Relaxed structures: TiNbO4

In TiNbO4, every Ti atom was replaced by Al, Sc or La. Each began in the structure of TiNbO4, and the atoms and the lattice relaxed within its symmetry.

AlNbO4 (P-4m2), held on the lattice of TiNbO4, relaxed in PBE (VASP):
{"group": "P-4m2", "cell": {"a": 3.481, "c": 5.228}, "sites": [["Al", "1a", 0, 0, 0], ["Nb", "1c", 0.5, 0.5, 0.5], ["O", "2g", 0, 0.5, 0.164], ["O", "2g", 0, 0.5, 0.659]]}
